Relaxed structures from a DFT study of Mg on Zr's site in ZrSiO4 (I41/amd)

They can include metastable forms and reference structures, such as a clean host or a free molecule. Learned potentials proposed many of the starting structures, and made any amorphous part.

A periodic cell (MgO64Si16Zr15, charge +2), relaxed in HSE06:
96
Lattice="6.6226 -6.6226 5.988 6.6226 6.6226 5.988 -6.6226 -6.6226 5.988" pbc="T T T"
O -1.21 -1.687 2.665
O 1.21 -1.687 2.665
Si 0 -1.649 3.747
Zr 3.286 1.673 3.752
O 3.328 -2.868 4.169
O 3.363 -0.43 4.172
O 0 -2.993 4.647
O 0 -0.487 4.862
Si 3.329 -1.649 5.244
Zr 0 -5.029 5.345
O -4.529 -4.982 5.671
O -2.095 -4.966 5.691
O 2.095 -4.967 5.691
O 4.529 -4.981 5.671
O 4.607 1.638 5.694
O 2.138 1.664 5.668
O 2.101 -1.674 6.306
O 4.557 -1.614 6.324
Si 3.353 1.66 6.749
Zr 6.622 5.049 6.734
Si -3.32 -4.96 6.756
Si 3.32 -4.96 6.755
Zr 0 -1.624 6.762
Mg 6.627 -2.045 6.974
O 0.001 -3.728 7.127
O 6.623 2.827 7.142
O 6.623 -6.255 7.217
O -0.001 -6.187 7.214
O 6.623 -3.9 7.181
O -3.314 -6.173 7.839
O 3.315 -6.173 7.839
O -3.355 -3.739 7.826
O 3.354 -3.738 7.826
O 3.319 0.452 7.828
O 3.35 2.883 7.817
Zr -3.323 -8.279 8.232
Zr 3.322 -8.278 8.231
Si 0 -4.922 8.22
Si 6.623 -5.039 8.29
Zr 3.362 -1.632 8.254
O -1.218 -1.602 8.641
O 1.218 -1.603 8.641
Si 6.623 2.231 8.591
O -1.225 -8.329 8.652
O 1.225 -8.327 8.653
O 5.384 -1.639 8.72
O 7.862 -1.638 8.72
O -1.209 -4.874 9.302
O 1.209 -4.876 9.303
O 5.376 1.645 9.322
O 7.87 1.646 9.322
O 5.413 -5.024 9.368
O 7.832 -5.024 9.368
Si 0 -8.518 9.646
Zr 3.337 -4.951 9.74
Si 6.622 -1.641 9.741
Si 0 -1.54 9.696
Zr 3.261 1.657 9.753
Zr 9.984 1.657 9.753
O 3.294 -9.49 10.157
O 3.262 -7.053 10.159
O 3.281 -2.873 10.174
O 9.964 -2.872 10.174
O 3.298 -0.428 10.168
O 9.947 -0.428 10.169
O -0.005 -6.954 10.575
O 6.623 -2.868 10.828
O 0 -2.758 10.794
O 0 -0.377 10.815
O 0 -9.501 10.855
O 6.622 -0.438 10.851
Zr -0.001 -4.7 11.108
Si 3.294 -8.272 11.233
Si 3.305 -1.648 11.237
Si 9.94 -1.647 11.238
Zr 0 -11.568 11.275
Zr 6.623 -4.956 11.261
O 2.014 -4.986 11.682
O 4.485 -4.958 11.656
O -0.006 -6.984 11.851
O 4.523 -8.298 12.294
O 2.067 -8.235 12.312
O 2.082 -1.651 12.311
O 11.164 -1.651 12.312
O 4.519 -1.643 12.317
O 8.726 -1.642 12.318
Si 3.269 -4.963 12.736
Zr 6.623 -1.67 12.691
O 6.623 -6.166 13.146
O 6.623 -3.744 13.15
O 3.304 -6.171 13.817
O 3.272 -3.74 13.804
Zr 3.261 -8.255 14.241
Si 6.623 -4.958 14.229
O 5.41 -4.936 15.301
O 7.836 -4.936 15.301

A periodic cell (MgO64Si16Zr15, charge -1, net moment 1 μB), relaxed in HSE06:
96
Lattice="6.6226 -6.6226 5.988 6.6226 6.6226 5.988 -6.6226 -6.6226 5.988" pbc="T T T"
O -1.22 -1.658 2.671
O 1.22 -1.658 2.672
Si -0.001 -1.658 3.742
Zr 3.316 1.658 3.743
O 3.321 -2.872 4.161
O 3.321 -0.441 4.162
O 0 -2.877 4.813
O -0.001 -0.438 4.812
Zr 0 -4.975 5.235
Si 3.33 -1.657 5.251
O -4.52 -4.973 5.659
O -2.091 -4.966 5.662
O 2.093 -4.966 5.662
O 4.521 -4.972 5.659
O 2.092 1.653 5.661
O 4.522 1.658 5.66
O 2.085 -1.657 6.299
O 4.523 -1.654 6.334
Si -3.308 -4.971 6.735
Si 3.31 -4.97 6.736
Zr 0 -1.654 6.745
Mg 6.62 -1.659 6.735
Si 3.308 1.657 6.736
Zr 6.624 4.967 6.728
O 0 -3.753 7.148
O 6.625 -3.758 7.137
O 6.625 0.442 7.139
O 0.001 -6.18 7.164
O 6.623 -6.193 7.172
O 6.623 2.876 7.171
O -3.312 -6.186 7.811
O 3.313 -6.187 7.81
O -3.307 -3.758 7.812
O 3.307 -3.759 7.813
O 3.307 0.446 7.813
O 3.313 2.873 7.81
Zr -3.308 -8.281 8.232
Zr 3.306 -8.28 8.236
Si 0.001 -4.96 8.235
Si 6.623 -4.949 8.221
Zr 3.361 -1.655 8.219
Si 6.623 1.635 8.224
O -1.22 -8.277 8.629
O 1.22 -8.277 8.627
O -1.218 -1.657 8.649
O 1.218 -1.657 8.649
O 5.353 -1.657 8.763
O 7.894 -1.657 8.763
O 5.407 -4.958 9.31
O 7.84 -4.958 9.31
O -1.226 -4.947 9.294
O 1.227 -4.945 9.295
O 5.405 1.644 9.309
O 7.841 1.644 9.309
Si 0.001 -8.28 9.721
Zr 3.309 -4.962 9.73
Si 0.001 -1.656 9.729
Si 6.623 -1.655 9.739
Zr 3.304 1.649 9.73
Zr 9.941 1.65 9.73
O 3.301 -9.497 10.15
O 3.301 -7.061 10.151
O 3.291 -2.881 10.164
O 9.956 -2.882 10.164
O 3.289 -0.432 10.164
O 9.957 -0.431 10.164
O 0 -9.55 10.696
O 0 -7.009 10.697
O 0 -2.874 10.81
O 6.624 -2.876 10.83
O 0 -0.439 10.811
O 6.624 -0.437 10.833
Zr 0.001 -11.541 11.239
Si 3.293 -8.28 11.236
Zr 0.001 -5.014 11.237
Zr 6.621 -4.965 11.226
Si 3.305 -1.656 11.226
Si 9.942 -1.656 11.225
O 2.102 -4.963 11.648
O 4.53 -4.969 11.649
O 2.098 -8.276 12.32
O 4.535 -8.28 12.288
O 2.096 -1.657 12.311
O 4.525 -1.656 12.297
O 8.722 -1.657 12.296
O 11.149 -1.657 12.312
Si 3.315 -4.964 12.724
Zr 6.623 -1.656 12.724
O 6.623 -6.182 13.136
O 6.623 -3.754 13.151
O 3.315 -6.177 13.8
O 3.31 -3.749 13.798
Zr 3.265 -8.276 14.21
Si 6.623 -4.974 14.223
O 5.397 -4.989 15.283
O 7.848 -4.99 15.283

A periodic cell (MgO64Si16Zr15, charge +1, net moment 1 μB), relaxed in DD-RSH-CAM:
96
Lattice="6.6226 -6.6226 5.988 6.6226 6.6226 5.988 -6.6226 -6.6226 5.988" pbc="T T T"
O -1.218 -1.5 2.602
O 1.218 -1.5 2.602
Si 0 -1.575 3.642
Zr 3.299 1.654 3.753
O 0 -3.143 4.098
O 3.254 -2.867 4.152
O 3.33 -0.452 4.185
O 0 -0.595 4.891
Zr 0 -5.143 5.322
Si 3.279 -1.676 5.262
O -4.505 -4.974 5.673
O -2.081 -4.98 5.699
O 2.081 -4.98 5.699
O 4.505 -4.974 5.673
O 2.139 1.657 5.675
O 4.598 1.653 5.693
O 2.02 -1.707 6.29
O 4.454 -1.682 6.351
Zr 6.623 5.082 6.713
Si -3.307 -4.97 6.757
Si 3.306 -4.971 6.757
Si 3.355 1.655 6.75
Mg 6.623 -2.02 6.947
Zr 0 -1.569 6.859
O 0 -3.729 7.064
O 0 -6.171 7.219
O 6.623 -6.194 7.167
O 6.622 -3.873 7.196
O 6.623 2.904 7.261
O -3.29 -6.178 7.836
O 3.29 -6.178 7.837
O -3.325 -3.777 7.845
O 3.325 -3.777 7.845
O 3.295 0.447 7.817
O 3.362 2.87 7.817
Zr -3.32 -8.276 8.238
Zr 3.319 -8.276 8.237
Si 0 -4.885 8.206
Zr 3.387 -1.658 8.22
Si 6.623 -5.025 8.281
O -1.213 -8.304 8.681
O 1.213 -8.305 8.681
O 5.39 -1.669 8.728
O 7.856 -1.67 8.729
O -1.212 -1.591 8.678
O 1.212 -1.591 8.678
Si 6.622 2.373 8.765
O -1.193 -4.84 9.301
O 1.193 -4.839 9.3
O 5.386 1.534 9.319
O 7.859 1.534 9.319
O 5.424 -5.043 9.367
O 7.821 -5.042 9.367
Si 0 -8.442 9.694
Zr 3.323 -4.969 9.741
Si 6.623 -1.686 9.74
Si 0 -1.528 9.729
Zr 3.306 1.634 9.746
Zr 9.939 1.635 9.746
O 3.368 -9.489 10.14
O 3.292 -7.075 10.173
O 3.305 -2.885 10.176
O 9.941 -2.885 10.176
O 3.322 -0.446 10.17
O 9.923 -0.446 10.17
O 0.002 -6.901 10.617
O 6.622 -2.901 10.832
O 0 -2.736 10.819
O 0 -0.356 10.819
O 0 -9.46 10.871
O 6.622 -0.511 10.882
Zr 0 -4.674 11.14
Si 3.32 -1.662 11.231
Si 9.925 -1.662 11.231
Zr 0 -11.532 11.284
Si 3.343 -8.299 11.25
Zr 6.623 -4.962 11.256
O 2.024 -4.97 11.681
O 4.484 -4.966 11.663
O -0.001 -6.863 11.9
O 2.167 -8.305 12.339
O 4.603 -8.33 12.278
O 2.1 -1.652 12.293
O 4.523 -1.664 12.323
O 8.722 -1.664 12.323
O 11.145 -1.652 12.293
Si 3.267 -4.968 12.738
Zr 6.623 -1.693 12.73
O 6.623 -6.13 13.167
O 6.622 -3.744 13.159
O 3.328 -6.175 13.805
O 3.26 -3.753 13.805
Zr 3.236 -8.281 14.207
Si 6.623 -4.931 14.257
O 5.41 -4.916 15.313
O 7.835 -4.916 15.313

A periodic cell (MgO64Si16Zr15), relaxed in DD-RSH-CAM:
96
Lattice="6.6226 -6.6226 5.988 6.6226 6.6226 5.988 -6.6226 -6.6226 5.988" pbc="T T T"
O -1.201 -1.68 2.677
O 1.219 -1.656 2.711
Si -0.011 -1.665 3.763
Zr 3.313 1.637 3.755
O 3.335 -2.853 4.161
O 3.318 -0.444 4.177
O -0.047 -2.857 4.863
O -0.054 -0.47 4.854
Zr -0.005 -4.981 5.236
Si 3.337 -1.656 5.254
O 4.509 -4.961 5.646
O -4.509 -4.947 5.672
O -2.099 -4.935 5.676
O 2.095 -4.919 5.653
O 2.113 1.645 5.67
O 4.528 1.647 5.656
O 2.091 -1.665 6.301
O 4.504 -1.633 6.345
Si 3.309 -4.941 6.723
Zr 0.091 -1.671 6.748
Si 3.327 1.647 6.741
Si -3.307 -4.943 6.755
Zr 6.663 4.983 6.76
Mg 6.408 -1.739 6.981
O 6.628 -3.786 7.138
O 6.586 0.493 7.088
O 0.038 -6.178 7.154
O 6.628 -6.204 7.197
O -0.027 -3.759 7.189
O 6.637 2.894 7.175
O -3.296 -6.167 7.822
O 3.313 -6.16 7.772
O 3.319 -3.744 7.817
O 3.313 0.447 7.824
O 3.346 2.861 7.803
O -3.327 -3.755 7.861
Zr 3.346 -8.272 8.179
Si 0.017 -4.986 8.249
Si 6.634 -4.952 8.233
Si 6.612 1.636 8.218
Zr -3.296 -8.264 8.262
Zr 3.38 -1.637 8.253
O 1.243 -8.401 8.548
O -1.172 -1.658 8.632
O -1.169 -8.173 8.699
O 1.242 -1.661 8.654
O 7.906 -1.668 8.683
O 5.4 -1.662 8.764
O 1.23 -4.952 9.315
O 5.425 -4.953 9.322
O 7.833 -4.982 9.331
O 5.409 1.655 9.313
O 7.817 1.656 9.309
O -1.165 -5.061 9.362
Si 0.082 -8.474 9.649
Zr 3.326 -4.918 9.712
Si 0.034 -1.655 9.728
Si 6.675 -1.661 9.732
Zr 3.297 1.653 9.734
Zr 9.94 1.678 9.725
O 3.322 -7.018 10.033
O 3.187 -9.458 10.113
O 3.317 -2.851 10.181
O 10.013 -2.87 10.198
O 3.315 -0.427 10.183
O 9.99 -0.439 10.193
O -0.072 -9.669 10.635
O 0.562 -7.254 10.764
O 0.02 -2.867 10.808
O 6.676 -2.863 10.829
O 0.023 -0.464 10.817
O 6.675 -0.453 10.819
Si 3.065 -8.187 11.077
Zr 6.624 -4.968 11.234
Si 3.334 -1.64 11.249
Zr -0.007 -11.589 11.255
Zr 0.032 -4.904 11.289
Si 9.986 -1.652 11.255
O 1.476 -7.889 11.665
O 2.12 -4.951 11.655
O 4.526 -4.992 11.663
O 8.765 -1.652 12.291
O 11.188 -1.652 12.324
O 2.131 -1.647 12.336
O 4.544 -1.647 12.325
O 3.969 -8.264 12.37
Si 3.32 -4.969 12.742
Zr 6.648 -1.661 12.698
O 6.628 -6.209 13.131
O 6.596 -3.784 13.155
O 3.258 -6.168 13.831
O 3.338 -3.745 13.806
Si 6.616 -5.008 14.223
Zr 3.326 -8.266 14.368
O 5.391 -5.064 15.266
O 7.842 -5.026 15.274

A periodic cell (MgO64Si16Zr15, charge -1, net moment 1 μB), relaxed in DD-RSH-CAM:
96
Lattice="6.6226 -6.6226 5.988 6.6226 6.6226 5.988 -6.6226 -6.6226 5.988" pbc="T T T"
O -1.22 -1.657 2.68
O 1.214 -1.657 2.675
Si -0.001 -1.657 3.742
Zr 3.309 1.644 3.748
O 3.305 -2.861 4.154
O 3.305 -0.452 4.154
O -0.014 -2.866 4.817
O -0.015 -0.447 4.817
Zr -0.004 -4.978 5.232
Si 3.298 -1.656 5.245
O -4.508 -4.962 5.649
O -2.099 -4.965 5.666
O 2.099 -4.962 5.661
O 4.505 -4.963 5.652
O 2.099 1.648 5.661
O 4.505 1.649 5.652
O 2.062 -1.656 6.29
O 4.457 -1.656 6.342
Si -3.313 -4.955 6.733
Si 3.308 -4.965 6.735
Si 3.308 1.652 6.735
Zr 6.635 4.966 6.734
Zr 0.025 -1.657 6.754
Mg 6.413 -1.656 6.78
O 6.625 -3.772 7.129
O 6.625 0.459 7.129
O 0 -6.17 7.16
O 6.623 -6.193 7.18
O -0.004 -3.756 7.153
O 6.623 2.88 7.18
O -3.311 -6.157 7.815
O 3.312 -6.179 7.804
O 3.303 -3.764 7.817
O -3.344 -3.721 7.783
O 3.303 0.451 7.817
O 3.312 2.865 7.804
Zr -3.299 -8.279 8.231
Zr 3.305 -8.279 8.205
Si -0.003 -4.96 8.237
Si 6.623 -4.947 8.218
Zr 3.37 -1.657 8.221
Si 6.623 1.634 8.218
O -1.206 -8.279 8.628
O 1.22 -8.279 8.631
O -1.195 -1.657 8.676
O 1.223 -1.657 8.654
O 5.386 -1.657 8.739
O 7.927 -1.657 8.758
O 5.415 -4.953 9.31
O 7.831 -4.959 9.312
O -1.23 -4.941 9.288
O 1.217 -4.95 9.294
O 5.415 1.64 9.31
O 7.831 1.646 9.312
Si 0.005 -8.279 9.727
Zr 3.307 -4.939 9.724
Si 0.025 -1.657 9.748
Si 6.649 -1.657 9.726
Zr 3.307 1.626 9.724
Zr 9.932 1.666 9.736
O 3.332 -9.501 10.153
O 3.332 -7.057 10.153
O 3.304 -2.871 10.166
O 9.977 -2.871 10.175
O 3.305 -0.442 10.166
O 9.977 -0.442 10.174
O -0.001 -9.543 10.702
O -0.001 -7.016 10.702
O 0.016 -2.868 10.821
O 6.636 -2.863 10.827
O 6.636 -0.45 10.827
O 0.017 -0.446 10.821
Zr -0.002 -11.525 11.25
Si 3.421 -8.279 11.166
Zr -0.002 -5.033 11.25
Zr 6.619 -4.958 11.22
Si 3.315 -1.656 11.228
Si 9.955 -1.656 11.239
O 2.115 -4.974 11.637
O 4.524 -4.971 11.654
O 2.053 -8.279 12.201
O 4.51 -8.279 12.323
O 2.119 -1.656 12.317
O 4.523 -1.656 12.301
O 8.742 -1.656 12.3
O 11.148 -1.656 12.322
Si 3.31 -4.981 12.721
Zr 6.624 -1.656 12.723
O 6.619 -6.18 13.141
O 6.623 -3.766 13.148
O 3.279 -6.215 13.771
O 3.312 -3.779 13.803
Si 6.62 -4.976 14.225
Zr 3.31 -8.279 14.313
O 5.393 -4.995 15.276
O 7.84 -4.986 15.282

A periodic cell (MgO64Si16Zr15, charge -2), relaxed in DD-RSH-CAM:
96
Lattice="6.6226 -6.6226 5.988 6.6226 6.6226 5.988 -6.6226 -6.6226 5.988" pbc="T T T"
O -1.212 -1.657 2.672
O 1.212 -1.657 2.672
Si 0 -1.657 3.742
Zr 3.318 1.661 3.742
O 3.317 -2.863 4.159
O 3.316 -0.45 4.159
O 0 -2.869 4.811
O 0 -0.444 4.811
Zr 0.001 -4.973 5.238
Si 3.323 -1.656 5.254
O -4.507 -4.971 5.654
O -2.097 -4.967 5.664
O 2.098 -4.967 5.665
O 4.508 -4.971 5.655
O 2.098 1.653 5.665
O 4.508 1.658 5.655
O 2.079 -1.656 6.294
O 4.493 -1.656 6.34
Si -3.309 -4.969 6.735
Si 3.31 -4.97 6.736
Mg 6.623 -1.654 6.735
Si 3.311 1.656 6.736
Zr 6.622 4.967 6.718
Zr 0.001 -1.657 6.753
O 6.623 -3.787 7.131
O 6.623 0.473 7.131
O 0 -6.172 7.165
O 6.623 -6.201 7.178
O 0 -3.762 7.151
O 6.623 2.888 7.177
O -3.312 -6.181 7.807
O 3.313 -6.182 7.807
O -3.308 -3.772 7.817
O 3.308 -3.771 7.816
O 3.308 0.459 7.817
O 3.313 2.868 7.807
Zr -3.307 -8.278 8.238
Zr 3.307 -8.279 8.234
Si 0 -4.961 8.238
Si 6.623 -4.957 8.218
Zr 3.38 -1.657 8.208
Si 6.623 1.644 8.217
O -1.21 -8.279 8.623
O 1.21 -8.279 8.624
O -1.21 -1.656 8.65
O 1.211 -1.656 8.651
O 5.355 -1.657 8.772
O 7.89 -1.656 8.771
O -1.22 -4.953 9.294
O 1.22 -4.953 9.294
O 5.416 -4.963 9.313
O 7.829 -4.963 9.312
O 5.418 1.65 9.313
O 7.828 1.65 9.312
Si 0 -8.28 9.723
Zr 3.305 -4.961 9.727
Si 0 -1.657 9.73
Si 6.623 -1.657 9.736
Zr 3.305 1.648 9.73
Zr 9.941 1.648 9.732
O 3.307 -9.485 10.147
O 3.307 -7.073 10.147
O 3.295 -2.878 10.166
O 9.95 -2.878 10.166
O 3.295 -0.436 10.166
O 9.95 -0.436 10.166
O 0 -9.548 10.686
O 0.001 -7.013 10.69
O 0.001 -2.867 10.809
O 6.623 -2.866 10.837
O 0.001 -0.446 10.809
O 6.623 -0.447 10.836
Si 3.301 -8.279 11.242
Zr 6.624 -4.963 11.222
Si 3.304 -1.656 11.221
Si 9.942 -1.657 11.221
Zr 0 -11.522 11.252
Zr 0 -5.036 11.252
O 2.116 -4.965 11.642
O 4.525 -4.969 11.653
O 2.131 -8.279 12.329
O 4.545 -8.279 12.282
O 2.107 -1.657 12.31
O 4.515 -1.657 12.295
O 8.731 -1.657 12.294
O 11.14 -1.657 12.309
Si 3.313 -4.967 12.724
Zr 6.624 -1.656 12.724
O 6.623 -6.173 13.138
O 6.623 -3.765 13.153
O 3.315 -6.164 13.805
O 3.31 -3.755 13.795
Zr 3.243 -8.28 14.197
Si 6.623 -4.975 14.227
O 5.402 -4.985 15.281
O 7.844 -4.984 15.282

A periodic cell (MgO64Si16Zr15, charge -1, net moment 1 μB), relaxed in DD-RSH-CAM:
96
Lattice="6.6226 -6.6226 5.988 6.6226 6.6226 5.988 -6.6226 -6.6226 5.988" pbc="T T T"
O -1.209 -1.671 2.668
O 1.21 -1.671 2.668
Si 0 -1.656 3.742
Zr 3.302 1.654 3.733
O 3.327 -2.864 4.161
O 3.32 -0.449 4.161
O 0 -2.877 4.802
O 0 -0.444 4.811
Zr 0 -4.974 5.272
Si 3.334 -1.657 5.255
O -4.516 -4.977 5.655
O -2.1 -4.967 5.668
O 2.101 -4.967 5.667
O 4.517 -4.977 5.655
O 4.556 1.622 5.689
O 2.123 1.655 5.655
O 2.087 -1.656 6.291
O 4.509 -1.654 6.344
Si -3.314 -4.971 6.736
Si 3.315 -4.971 6.736
Mg 6.623 -1.864 6.704
Zr 0 -1.646 6.74
Si 3.324 1.653 6.738
Zr 6.623 4.991 6.717
O 0 -3.755 7.138
O 6.623 -3.82 7.13
O 6.623 2.857 7.14
O 0 -6.162 7.163
O 6.623 -6.219 7.184
O 6.623 0.397 7.257
O -3.317 -6.18 7.81
O 3.318 -6.18 7.81
O -3.32 -3.774 7.818
O 3.32 -3.774 7.818
O 3.317 0.459 7.824
O 3.316 2.867 7.805
Zr -3.301 -8.281 8.238
Zr 3.302 -8.281 8.239
Si 6.623 -4.981 8.226
Si 0 -4.947 8.222
Zr 3.373 -1.661 8.21
Si 6.623 1.764 8.292
O -1.206 -8.27 8.632
O 1.206 -8.27 8.632
O -1.21 -1.641 8.64
O 1.211 -1.641 8.64
O 5.359 -1.66 8.757
O 7.887 -1.66 8.756
O 5.418 -4.975 9.315
O 7.828 -4.975 9.315
O -1.214 -4.922 9.287
O 1.215 -4.922 9.287
O 5.402 1.679 9.307
O 7.843 1.679 9.307
Si 0 -8.257 9.734
Zr 3.321 -4.969 9.721
Si 6.623 -1.651 9.731
Si 0 -1.634 9.713
Zr 3.282 1.65 9.738
Zr 9.964 1.65 9.737
O 3.296 -9.487 10.149
O 3.303 -7.072 10.149
O 3.285 -2.887 10.172
O 9.961 -2.887 10.172
O 3.294 -0.439 10.164
O 9.952 -0.44 10.164
O 0 -9.517 10.724
O 0 -6.975 10.694
O 0 -2.854 10.786
O 6.623 -2.862 10.829
O 0 -0.434 10.803
O 6.623 -0.437 10.827
Zr 0 -4.976 11.141
Zr 0.001 -11.537 11.239
Si 3.29 -8.279 11.243
Zr 6.623 -4.957 11.225
Si 3.304 -1.66 11.222
Si 9.941 -1.66 11.222
O 4.501 -4.967 11.643
O 2.067 -5.001 11.677
O 2.114 -8.276 12.331
O 4.537 -8.279 12.279
O 2.101 -1.66 12.306
O 4.514 -1.657 12.298
O 8.732 -1.657 12.299
O 11.145 -1.66 12.306
Si 3.3 -4.97 12.726
Zr 6.623 -1.654 12.725
O 6.623 -6.16 13.129
O 6.623 -3.758 13.143
O 3.306 -6.164 13.812
O 3.307 -3.756 13.793
Zr 3.25 -8.283 14.197
Si 6.623 -4.964 14.218
O 5.409 -4.974 15.281
O 7.837 -4.974 15.281

A periodic cell (MgO64Si16Zr15, charge +2), relaxed in DD-RSH-CAM:
96
Lattice="6.6226 -6.6226 5.988 6.6226 6.6226 5.988 -6.6226 -6.6226 5.988" pbc="T T T"
O 1.191 -1.753 2.654
O -1.195 -1.732 2.684
Zr 3.273 1.711 3.73
Si 0.011 -1.652 3.762
O 3.33 -2.84 4.146
O 3.268 -0.399 4.094
O 0.045 -2.9 4.788
O 0.062 -0.456 4.832
Si 3.263 -1.592 5.133
Zr 0.009 -4.997 5.346
O -4.519 -4.958 5.662
O 2.113 -4.953 5.691
O 4.529 -4.96 5.667
O -2.097 -4.939 5.684
O 2.137 1.67 5.669
O 4.577 1.658 5.675
O 4.65 -1.506 6.123
O 5.824 -0.773 6.05
O 2.238 -1.66 6.346
Si -3.315 -4.946 6.745
Zr 0.024 -1.63 6.743
Si 3.346 1.668 6.747
Zr 6.608 5.041 6.739
Si 3.33 -4.94 6.756
Mg 7.084 -2.117 6.982
O 6.613 2.767 7.099
O 6.62 -6.27 7.24
O -0.021 -6.17 7.182
O 6.618 -3.914 7.164
O 0.038 -3.741 7.16
O -3.323 -6.159 7.807
O 3.327 -6.149 7.838
O -3.339 -3.74 7.828
O 3.368 -3.725 7.828
O 3.376 0.454 7.821
O 3.323 2.876 7.825
Zr -3.319 -8.274 8.184
Si -0.002 -4.946 8.223
Zr 3.304 -8.267 8.254
Si 6.617 -5.038 8.283
Zr 3.36 -1.631 8.327
Si 6.633 2.19 8.536
O -1.229 -8.352 8.625
O -1.187 -1.603 8.64
O 1.19 -8.205 8.71
O 1.228 -1.602 8.651
O 5.392 -1.633 8.695
O 7.892 -1.644 8.752
O 1.186 -4.972 9.323
O -1.211 -4.886 9.291
O 5.397 1.737 9.348
O 7.868 1.711 9.334
O 5.419 -5.01 9.364
O 7.822 -4.979 9.354
Si -0.045 -8.429 9.699
Zr 3.345 -4.976 9.742
Si 0.013 -1.556 9.703
Si 6.618 -1.629 9.734
Zr 10 1.655 9.75
Zr 3.261 1.681 9.751
O 3.314 -9.474 10.158
O 3.348 -7.066 10.151
O 3.267 -2.863 10.176
O 9.973 -2.847 10.181
O 3.297 -0.434 10.17
O 9.962 -0.421 10.184
O 0.044 -9.547 10.791
O -0.377 -7.068 10.759
O 0.005 -2.786 10.776
O 6.606 -2.842 10.829
O 0.003 -0.403 10.823
O 6.617 -0.422 10.831
Zr -0.022 -4.739 11.08
Si 3.362 -8.268 11.243
Si 3.294 -1.646 11.239
Zr 0.001 -11.569 11.253
Zr 6.627 -4.94 11.256
Si 9.938 -1.636 11.252
O 2.001 -5.033 11.691
O 4.465 -4.957 11.652
O 4.604 -8.277 12.283
O 2.198 -8.233 12.34
O 2.079 -1.649 12.306
O 4.502 -1.64 12.306
O 8.726 -1.637 12.331
O 11.153 -1.649 12.327
Si 3.257 -4.969 12.733
Zr 6.618 -1.661 12.702
O 6.633 -6.158 13.13
O 6.641 -3.745 13.153
O 3.311 -6.155 13.832
O 3.265 -3.746 13.79
Zr 3.328 -8.241 14.238
Si 6.633 -4.962 14.219
O 5.424 -4.954 15.29
O 7.843 -4.978 15.286

A periodic cell (MgO64Si16Zr15, charge +2), relaxed in HSE06:
96
Lattice="6.6226 -6.6226 5.988 6.6226 6.6226 5.988 -6.6226 -6.6226 5.988" pbc="T T T"
O 1.205 -1.764 2.651
O -1.197 -1.746 2.678
Zr 3.271 1.714 3.729
Si 0.016 -1.658 3.759
O 3.271 -0.391 4.097
O 3.335 -2.85 4.154
O 0.049 -2.92 4.78
O 0.068 -0.454 4.828
Si 3.261 -1.591 5.139
Zr 0.008 -5.004 5.34
O -4.529 -4.959 5.664
O 2.103 -4.954 5.685
O 4.533 -4.963 5.663
O -2.091 -4.938 5.679
O 2.123 1.671 5.666
O 4.575 1.661 5.673
O 5.816 -0.734 6.089
O 4.641 -1.506 6.157
O 2.22 -1.663 6.348
Si -3.315 -4.944 6.743
Zr 0.031 -1.633 6.74
Si 3.338 1.67 6.745
Zr 6.611 5.031 6.733
Si 3.327 -4.94 6.752
Mg 7.081 -2.115 6.961
O 6.612 2.775 7.09
O 6.621 -6.273 7.23
O -0.027 -6.181 7.183
O 6.59 -3.902 7.165
O 0.045 -3.734 7.161
O -3.319 -6.165 7.807
O 3.325 -6.158 7.832
O -3.342 -3.727 7.822
O 3.363 -3.717 7.824
O 3.365 0.448 7.819
O 3.315 2.885 7.825
Zr -3.315 -8.272 8.19
Si -0.003 -4.948 8.222
Zr 3.308 -8.266 8.258
Si 6.611 -5.039 8.28
Zr 3.363 -1.63 8.319
Si 6.632 2.188 8.534
O -1.231 -8.348 8.637
O -1.191 -1.606 8.64
O 1.202 -8.185 8.72
O 1.238 -1.6 8.651
O 5.385 -1.626 8.693
O 7.897 -1.637 8.738
O 1.194 -4.984 9.324
O 7.827 -4.976 9.348
O -1.222 -4.883 9.288
O 5.387 1.705 9.332
O 7.875 1.677 9.319
O 5.409 -5.015 9.365
Si -0.036 -8.424 9.71
Zr 3.342 -4.978 9.739
Si 0.015 -1.559 9.705
Si 6.62 -1.629 9.727
Zr 3.26 1.681 9.749
Zr 9.998 1.655 9.749
O 3.365 -7.057 10.145
O 3.314 -9.481 10.158
O 3.262 -2.875 10.178
O 9.973 -2.853 10.176
O 3.298 -0.426 10.173
O 9.964 -0.414 10.183
O 0.06 -9.531 10.822
O -0.382 -7.036 10.771
O 6.609 -2.851 10.823
O 0.01 -2.793 10.78
O 0.002 -0.397 10.824
O 6.62 -0.419 10.831
Zr -0.023 -4.752 11.088
Si 3.371 -8.264 11.24
Si 3.297 -1.648 11.239
Si 9.938 -1.636 11.25
Zr -0.002 -11.57 11.26
Zr 6.622 -4.941 11.252
O 1.99 -5.053 11.698
O 4.473 -4.95 11.655
O 4.616 -8.285 12.283
O 2.194 -8.2 12.33
O 2.076 -1.652 12.307
O 11.158 -1.654 12.328
O 4.515 -1.641 12.307
O 8.72 -1.636 12.332
Si 3.258 -4.972 12.736
Zr 6.62 -1.66 12.706
O 6.629 -6.165 13.132
O 6.644 -3.735 13.155
O 3.332 -6.16 13.838
O 3.262 -3.738 13.791
Zr 3.33 -8.238 14.232
Si 6.632 -4.959 14.22
O 7.846 -4.978 15.291
O 5.42 -4.943 15.297
